Relaxed structures: PbBi2Te4

In a sheet of PbBi2Te4, every Bi atom was replaced by Sc, Ga or Sb. Each began in the structure of PbBi2Te4, and the atoms and the in-plane lattice relaxed within its symmetry.

A sheet of PbSc2Te4, relaxed in PBEsol (GPAW):
7
Lattice="4.1945 0 0 -2.0972 3.6325 0 0 0 23.5791" pbc="T T F"
Te 0 0 6.451
Sc 0 2.422 7.912
Te 2.097 1.211 9.736
Pb 0 0 11.79
Te 0 2.422 13.843
Sc 2.097 1.211 15.667
Te 0 0 17.128

A sheet of PbGa2Te4, unstable to distortion according to a learned potential, relaxed in PBEsol (GPAW):
7
Lattice="4.0876 0 0 -2.0438 3.54 0 0 0 23.2819" pbc="T T F"
Te 0 0 6.388
Ga 0 2.36 7.748
Te 2.044 1.18 9.581
Pb 0 0 11.641
Te 0 2.36 13.7
Ga 2.044 1.18 15.534
Te 0 0 16.894
